Relaxed structures: Ba4BiP

One point defect at a time was put into Ba4BiP: Ba vacancy; Bi-on-Ba antisite; Bi vacancy. The perfect cell has 24 atoms. Its lattice was held, and the atoms relaxed.

Ba4BiP (P4/mmm), relaxed in r2SCAN:
{"group": "P4/mmm", "cell": {"a": 5.643, "c": 8.093}, "sites": [["Ba", "4i", 0, 0.5, 0.2757], ["Bi", "1a", 0, 0, 0], ["P", "1d", 0.5, 0.5, 0.5]]}

Ba4BiP (P4/mmm), relaxed in PBEsol:
{"group": "P4/mmm", "cell": {"a": 5.547, "c": 7.944}, "sites": [["Ba", "4i", 0, 0.5, 0.277], ["Bi", "1a", 0, 0, 0], ["P", "1d", 0.5, 0.5, 0.5]]}

Ba4BiP (P4/mmm), relaxed in r2SCAN+rVV10:
{"group": "P4/mmm", "cell": {"a": 5.603, "c": 8.042}, "sites": [["Ba", "4i", 0, 0.5, 0.2759], ["Bi", "1a", 0, 0, 0], ["P", "1d", 0.5, 0.5, 0.5]]}

A neutral Ba vacancy in Ba4BiP (P4/mmm), 24-atom cell, relaxed in r2SCAN:
23
Lattice="0 11.2853 0 -11.2853 0 0 5.6426 5.6426 8.0929" pbc="T T T"
Bi -5.643 5.671 0.052
Bi -5.643 11.256 0.052
Ba -5.643 2.821 2.221
Ba -8.684 5.416 2.241
Ba -2.602 5.416 2.241
Ba -5.643 8.464 2.218
Ba -8.684 11.512 2.241
Ba -2.602 11.512 2.241
Ba 0 8.464 2.288
P -8.445 8.464 4.061
P -2.84 8.464 4.061
P -8.31 14.107 4.129
P -2.975 14.107 4.129
Ba 0 14.107 5.312
Ba 0 8.464 5.844
Ba -2.772 5.644 5.887
Ba 2.772 5.644 5.887
Ba -2.772 11.284 5.887
Ba 2.772 11.284 5.887
Ba -5.643 14.107 5.919
Ba -5.643 8.464 6
Bi -5.643 5.611 8.035
Bi -5.643 11.317 8.035

A neutral Ba vacancy in Ba4BiP (P4/mmm), 24-atom cell, relaxed in PBEsol:
23
Lattice="0 11.0939 0 -11.0939 0 0 5.5469 5.5469 7.9437" pbc="T T T"
Bi -5.547 5.59 0.038
Bi -5.547 11.051 0.038
Ba -5.547 2.773 2.177
Ba -8.515 5.328 2.198
Ba -2.579 5.328 2.198
Ba -5.547 8.32 2.186
Ba 0 8.32 2.238
Ba -8.515 11.313 2.198
Ba -2.579 11.313 2.198
P -8.31 8.32 3.981
P -2.784 8.32 3.981
P -8.174 13.867 4.051
P -2.92 13.867 4.051
Ba 0 13.867 5.242
Ba 0 8.32 5.745
Ba -2.738 5.55 5.774
Ba 2.738 5.55 5.774
Ba -2.738 11.091 5.774
Ba 2.738 11.091 5.774
Ba -5.547 13.867 5.811
Ba -5.547 8.32 5.887
Bi -5.547 5.528 7.904
Bi -5.547 11.113 7.904

A neutral Ba vacancy in Ba4BiP (P4/mmm), 24-atom cell, relaxed in r2SCAN+rVV10:
23
Lattice="0 11.2051 0 -11.2051 0 0 5.6025 5.6025 8.0416" pbc="T T T"
Bi -5.603 5.637 0.043
Bi -5.603 11.17 0.043
Ba -5.603 2.801 2.207
Ba -8.604 5.386 2.225
Ba -2.601 5.386 2.225
Ba -5.603 8.404 2.203
Ba -8.604 11.422 2.225
Ba -2.601 11.422 2.225
Ba 0 8.404 2.262
P -8.39 8.404 4.028
P -2.815 8.404 4.028
P -8.255 14.006 4.103
P -2.95 14.006 4.103
Ba 0 14.006 5.304
Ba -2.763 5.606 5.849
Ba 2.763 5.606 5.849
Ba 0 8.404 5.812
Ba -2.763 11.202 5.849
Ba 2.763 11.202 5.849
Ba -5.603 14.006 5.887
Ba -5.603 8.404 5.956
Bi -5.603 5.581 7.997
Bi -5.603 11.227 7.997

A neutral Bi-on-Ba antisite in Ba4BiP (P4/mmm), 24-atom cell, relaxed in r2SCAN:
24
Lattice="0 11.2853 0 -11.2853 0 0 5.6426 5.6426 8.0929" pbc="T T T"
Bi -5.643 5.63 0.128
Bi -5.643 11.298 0.128
Bi 0 2.821 1.08
Ba -5.643 8.464 2.204
Ba -5.643 2.821 2.317
Ba -8.734 5.281 2.292
Ba -2.551 5.281 2.292
Ba -8.734 11.646 2.292
Ba -2.551 11.646 2.292
Ba 0 8.464 2.421
P -2.829 8.464 4.124
P 2.829 8.464 4.124
P -8.238 14.107 4.273
P -3.047 14.107 4.273
Ba 0 14.107 5.046
Ba -5.643 8.464 5.867
Ba 0 8.464 5.892
Ba -2.762 5.658 5.984
Ba 2.762 5.658 5.984
Ba -2.762 11.27 5.984
Ba 2.762 11.27 5.984
Ba -5.643 14.107 5.965
Bi -5.643 11.52 8.084
Bi -5.643 16.693 8.084

A neutral Bi-on-Ba antisite in Ba4BiP (P4/mmm), 24-atom cell, relaxed in PBEsol:
24
Lattice="0 11.0939 0 -11.0939 0 0 5.5469 5.5469 7.9437" pbc="T T T"
Bi -5.547 5.564 0.101
Bi -5.547 11.077 0.101
Bi 0 2.773 1.141
Ba -8.555 5.207 2.247
Ba -2.538 5.207 2.247
Ba -5.547 8.32 2.189
Ba -8.555 11.434 2.247
Ba -2.538 11.434 2.247
Ba -5.547 2.773 2.255
Ba 0 8.32 2.375
P -2.777 8.32 4.041
P 2.777 8.32 4.041
P -8.112 13.867 4.176
P -2.981 13.867 4.176
Ba 0 13.867 5.017
Ba -5.547 8.32 5.787
Ba 0 8.32 5.793
Ba -5.547 13.867 5.837
Ba -2.727 5.564 5.857
Ba 2.727 5.564 5.857
Ba -2.727 11.077 5.857
Ba 2.727 11.077 5.857
Bi -5.547 11.308 7.94
Bi -5.547 16.426 7.94

A neutral Bi-on-Ba antisite in Ba4BiP (P4/mmm), 24-atom cell, relaxed in r2SCAN+rVV10:
24
Lattice="0 11.2051 0 -11.2051 0 0 5.6025 5.6025 8.0416" pbc="T T T"
Bi -5.603 5.599 0.117
Bi -5.603 11.208 0.117
Bi 0 2.801 1.093
Ba -5.603 8.404 2.191
Ba -5.603 2.801 2.297
Ba -8.656 5.258 2.278
Ba -2.549 5.258 2.278
Ba -8.656 11.549 2.278
Ba -2.549 11.549 2.278
Ba 0 8.404 2.398
P -2.808 8.404 4.084
P 2.808 8.404 4.084
P -8.187 14.006 4.244
P -3.018 14.006 4.244
Ba 0 14.006 5.055
Ba -5.603 8.404 5.829
Ba -2.75 5.622 5.945
Ba 2.75 5.622 5.945
Ba 0 8.404 5.854
Ba -2.75 11.186 5.945
Ba 2.75 11.186 5.945
Ba -5.603 14.006 5.922
Bi -5.603 11.437 8.038
Bi -5.603 16.576 8.038

A neutral Bi vacancy in Ba4BiP (P4/mmm), 24-atom cell, relaxed in r2SCAN:
{"group": "I4/mmm", "cell": {"a": 11.285, "c": 16.186}, "sites": [["Ba", "16n", 0, 0.2491, 0.3632], ["Ba", "16n", 0, 0.2499, 0.1386], ["Bi", "2b", 0, 0, 0.5], ["Bi", "4c", 0, 0.5, 0], ["P", "8f", 0.25, 0.25, 0.25]]}

A neutral Bi vacancy in Ba4BiP (P4/mmm), 24-atom cell, relaxed in PBEsol:
{"group": "I4/mmm", "cell": {"a": 11.094, "c": 15.887}, "sites": [["Ba", "16n", 0, 0.249, 0.3622], ["Ba", "16n", 0, 0.2495, 0.1395], ["Bi", "2b", 0, 0, 0.5], ["Bi", "4c", 0, 0.5, 0], ["P", "8f", 0.25, 0.25, 0.25]]}

A neutral Bi vacancy in Ba4BiP (P4/mmm), 24-atom cell, relaxed in r2SCAN+rVV10:
{"group": "I4/mmm", "cell": {"a": 11.205, "c": 16.083}, "sites": [["Ba", "16n", 0, 0.249, 0.363], ["Ba", "16n", 0, 0.249, 0.1381], ["Bi", "2b", 0, 0, 0.5], ["Bi", "4c", 0, 0.5, 0], ["P", "8f", 0.25, 0.25, 0.25]]}
